Relaxed structures: WO2

In WO2, every W atom was replaced by Cr, Zr or Hf. Each began in the structure of WO2, and the atoms and the lattice relaxed within its symmetry.

WO2 (Fm-3m), relaxed in GAM (VASP):
{"group": "Fm-3m", "cell": {"a": 4.978}, "sites": [["O", "8c", 0.25, 0.25, 0.25], ["W", "4a", 0, 0, 0]]}

CrO2 (Fm-3m), spin-polarized, relaxed in r2SCAN (our DFT code):
{"group": "Fm-3m", "cell": {"a": 4.673}, "sites": [["Cr", "4a", 0, 0, 0], ["O", "8c", 0.25, 0.25, 0.25]]}

CrO2 (Fm-3m), spin-polarized, relaxed in GAM (VASP):
{"group": "Fm-3m", "cell": {"a": 4.793}, "sites": [["Cr", "4a", 0, 0, 0], ["O", "8c", 0.25, 0.25, 0.25]]}

CrO2 (Fm-3m), spin-polarized, relaxed in WC (GPAW):
{"group": "Fm-3m", "cell": {"a": 4.662}, "sites": [["Cr", "4a", 0, 0, 0], ["O", "8c", 0.25, 0.25, 0.25]]}

CrO2 (Fm-3m), spin-polarized, relaxed in HSE06 (our DFT code):
{"group": "Fm-3m", "cell": {"a": 4.646}, "sites": [["Cr", "4a", 0, 0, 0], ["O", "8c", 0.25, 0.25, 0.25]]}

CrO2 (Fm-3m), spin-polarized, relaxed in LDA (SIESTA):
{"group": "Fm-3m", "cell": {"a": 4.612}, "sites": [["Cr", "4a", 0, 0, 0], ["O", "8c", 0.25, 0.25, 0.25]]}

ZrO2 (Fm-3m), unstable to distortion according to a learned potential, relaxed in GAM (VASP):
{"group": "Fm-3m", "cell": {"a": 5.14}, "sites": [["O", "8c", 0.25, 0.25, 0.25], ["Zr", "4a", 0, 0, 0]]}

ZrO2 (Fm-3m), unstable to distortion according to a learned potential, relaxed in WC (GPAW):
{"group": "Fm-3m", "cell": {"a": 5.056}, "sites": [["O", "8c", 0.25, 0.25, 0.25], ["Zr", "4a", 0, 0, 0]]}

HfO2 (Fm-3m), unstable to distortion according to a learned potential, relaxed in GAM (VASP):
{"group": "Fm-3m", "cell": {"a": 5.089}, "sites": [["Hf", "4a", 0, 0, 0], ["O", "8c", 0.25, 0.25, 0.25]]}

HfO2 (Fm-3m), unstable to distortion according to a learned potential, relaxed in WC (GPAW):
{"group": "Fm-3m", "cell": {"a": 5.049}, "sites": [["Hf", "4a", 0, 0, 0], ["O", "8c", 0.25, 0.25, 0.25]]}

CrO2 (Fm-3m), held on the lattice of WO2, spin-polarized, relaxed in r2SCAN (our DFT code):
{"group": "Fm-3m", "cell": {"a": 4.903}, "sites": [["Cr", "4a", 0, 0, 0], ["O", "8c", 0.25, 0.25, 0.25]]}

CrO2 (Fm-3m), held on the lattice of WO2, spin-polarized, relaxed in PBEsol (VASP):
{"group": "Fm-3m", "cell": {"a": 4.895}, "sites": [["Cr", "4a", 0, 0, 0], ["O", "8c", 0.25, 0.25, 0.25]]}

CrO2 (Fm-3m), held on the lattice of WO2, spin-polarized, relaxed in GAM (VASP):
{"group": "Fm-3m", "cell": {"a": 4.978}, "sites": [["Cr", "4a", 0, 0, 0], ["O", "8c", 0.25, 0.25, 0.25]]}

CrO2 (Fm-3m), held on the lattice of WO2, spin-polarized, relaxed in WC (GPAW):
{"group": "Fm-3m", "cell": {"a": 4.892}, "sites": [["Cr", "4a", 0, 0, 0], ["O", "8c", 0.25, 0.25, 0.25]]}

CrO2 (Fm-3m), held on the lattice of WO2, spin-polarized, relaxed in HSE06 (our DFT code):
{"group": "Fm-3m", "cell": {"a": 4.881}, "sites": [["Cr", "4a", 0, 0, 0], ["O", "8c", 0.25, 0.25, 0.25]]}

CrO2 (Fm-3m), held on the lattice of WO2, spin-polarized, relaxed in LDA (SIESTA):
{"group": "Fm-3m", "cell": {"a": 4.864}, "sites": [["Cr", "4a", 0, 0, 0], ["O", "8c", 0.25, 0.25, 0.25]]}
